Tetragonal Li2Bi2ZrO4Se2 from first principles

Li2Bi2ZrO4Se2 was derived from Cu2Bi2ZrO4Se2 (I4/mmm) by replacing Cu by Li.

Method
We optimised the atoms and lattice with plane-wave r2SCAN+D3(BJ) in VASP, keeping the symmetry. We then ran the hybrid HSE06+D3(BJ) (VASP) on the result. For comparison we relaxed it with rev-vdW-DF2 (VASP).

Computing times, on virtual CPUs of a shared Intel Xeon server
Method | k-points | One run
r2SCAN+D3(BJ) (VASP) | 6×6×6 | 4.6 min on 2 CPUs
rev-vdW-DF2 (VASP) | 6×6×6 | 2.4 min on 2 CPUs
r2SCAN+rVV10 (VASP) | 6×6×6 | 13 min on 2 CPUs
HLE17 (VASP) | 6×6×6 | 39 min on 2 CPUs
SCAN0 (VASP) | 4×4×4 | 13 min on 16 CPUs
HSE06+D3(BJ) (VASP) | 4×4×4 | 16 min on 16 CPUs
One run is the wall time to compute the 11-atom cell from scratch, at fixed geometry with those k-points, plus any analysis of its bands, orbitals and charges, which differs between methods. Semilocal runs correct the energies, forces and stresses of HSE06+D3(BJ) (VASP) for a coarse k-mesh, and a single run's time leaves them out.

A machine-learned potential finds that this structure, once disturbed, distorts and gains at least 9 meV per atom. Spin-orbit coupling is left out of the properties listed below, though the crystal holds Bi. The HSE06+D3(BJ) k-mesh is coarse, which can put its gap about 0.05 eV off.

Structure
data_Li2Bi2ZrO4Se2
_symmetry_space_group_name_H-M 'I4/mmm'
_symmetry_Int_Tables_number 139
_cell_length_a 3.791
_cell_length_b 3.791
_cell_length_c 23.444
_cell_angle_alpha 90
_cell_angle_beta 90
_cell_angle_gamma 90
loop_
_atom_site_label
_atom_site_fract_x
_atom_site_fract_y
_atom_site_fract_z
O1 0 0.5 0.0528
Li1 0 0.5 0.25
Se1 0 0 0.1821
Zr1 0 0 0
Bi1 0 0 0.3917

Properties
Property | Method and value
Band gap (eV) | r2SCAN+D3(BJ) gives 2.01, HSE06+D3(BJ) gives 2.39, rev-vdW-DF2 gives 1.57
Formation energy (eV/atom) | r2SCAN+D3(BJ) gives −1.892, rev-vdW-DF2 gives −1.796
Volume per atom (Å³) | r2SCAN+D3(BJ) gives 15.31, rev-vdW-DF2 gives 15.63
Harmonic-mean electron mass (m_e) | r2SCAN+D3(BJ) gives 0.303, rev-vdW-DF2 gives 0.262

In r2SCAN+D3(BJ) the gap is indirect; the valence edge is mainly Se p and O p; the conduction edge is mainly Bi p. SCAN0 typically makes a semiconductor's gap 0.7 eV too wide. The hybrid SCAN0 in the program VASP disagrees on the band gap, giving 3.28 eV.